Relaxed structures: In2Al4P3As3

In In2Al4P3As3, every P atom was replaced by N or Sb. Each began in the structure of In2Al4P3As3, and the atoms and the lattice relaxed within its symmetry.

In2Al4P3As3 (Cm), relaxed in WC (SIESTA):
{"group": "Cm", "cell": {"a": 13.434, "b": 4.063, "c": 11.492, "beta": 115.31}, "sites": [["Al", "2a", 0.1612, 0.5, 0.8192], ["Al", "2a", 0.1679, 0.5, 0.3379], ["Al", "2a", 0.3347, 0, 0.6594], ["Al", "2a", 0.4972, 0.5, 0.5055], ["As", "2a", 0.1621, 0, 0.4583], ["As", "2a", 0.1708, 0, 0.9459], ["As", "2a", 0.3268, 0.5, 0.7775], ["In", "2a", 0.0003, 0, 0.0011], ["In", "2a", 0.338, 0, 0.1771], ["P", "2a", 0.0106, 0.5, 0.1381], ["P", "2a", 0.3333, 0.5, 0.309], ["P", "2a", 0.497, 0, 0.6211]]}

In2Al4N3As3 (Cm), relaxed in PBEsol (VASP):
{"group": "Cm", "cell": {"a": 12.073, "b": 3.692, "c": 10.407, "beta": 115.78}, "sites": [["Al", "2a", 0.0251, 0, 0.4987], ["Al", "2a", 0.1457, 0.5, 0.3495], ["Al", "2a", 0.3257, 0, 0.6857], ["Al", "2a", 0.3678, 0, 0.2183], ["As", "2a", 0.1681, 0, 0.2186], ["As", "2a", 0.3283, 0.5, 0.0505], ["As", "2a", 0.3437, 0.5, 0.5491], ["In", "2a", 0.1389, 0.5, 0.7924], ["In", "2a", 0.4993, 0.5, 0.9639], ["N", "2a", 0.0118, 0.5, 0.3986], ["N", "2a", 0.1641, 0, 0.6812], ["N", "2a", 0.4815, 0, 0.8435]]}

In2Al4N3As3 (Cm), relaxed in WC (SIESTA):
{"group": "Cm", "cell": {"a": 12.133, "b": 3.717, "c": 10.459, "beta": 115.8}, "sites": [["Al", "2a", 0.0242, 0, 0.4984], ["Al", "2a", 0.1459, 0.5, 0.3499], ["Al", "2a", 0.3258, 0, 0.6855], ["Al", "2a", 0.3672, 0, 0.2172], ["As", "2a", 0.1683, 0, 0.2196], ["As", "2a", 0.3285, 0.5, 0.0501], ["As", "2a", 0.3437, 0.5, 0.5499], ["In", "2a", 0.1392, 0.5, 0.7922], ["In", "2a", 0.4998, 0.5, 0.9643], ["N", "2a", 0.0114, 0.5, 0.3983], ["N", "2a", 0.1642, 0, 0.681], ["N", "2a", 0.4818, 0, 0.8437]]}

In2Al4Sb3As3 (Cm), relaxed in PBEsol (VASP):
{"group": "Cm", "cell": {"a": 14.173, "b": 4.265, "c": 12.066, "beta": 114.97}, "sites": [["Al", "2a", 0.0081, 0, 0.5062], ["Al", "2a", 0.167, 0.5, 0.3549], ["Al", "2a", 0.1754, 0.5, 0.8333], ["Al", "2a", 0.3227, 0, 0.6654], ["As", "2a", 0.1656, 0, 0.4663], ["As", "2a", 0.1703, 0, 0.9382], ["As", "2a", 0.3253, 0.5, 0.7782], ["In", "2a", 0.0025, 0, 0.9815], ["In", "2a", 0.3232, 0, 0.1568], ["Sb", "2a", 0.0098, 0.5, 0.132], ["Sb", "2a", 0.3316, 0.5, 0.3059], ["Sb", "2a", 0.4985, 0, 0.6312]]}

In2Al4Sb3As3 (Cm), relaxed in WC (SIESTA):
{"group": "Cm", "cell": {"a": 14.244, "b": 4.288, "c": 12.132, "beta": 114.98}, "sites": [["Al", "2a", 0.0079, 0, 0.5062], ["Al", "2a", 0.1671, 0.5, 0.3547], ["Al", "2a", 0.175, 0.5, 0.8328], ["Al", "2a", 0.3231, 0, 0.6654], ["As", "2a", 0.1655, 0, 0.4662], ["As", "2a", 0.1702, 0, 0.9382], ["As", "2a", 0.3253, 0.5, 0.7782], ["In", "2a", 0.0025, 0, 0.982], ["In", "2a", 0.3233, 0, 0.1571], ["Sb", "2a", 0.0099, 0.5, 0.1323], ["Sb", "2a", 0.3317, 0.5, 0.306], ["Sb", "2a", 0.4985, 0, 0.6308]]}
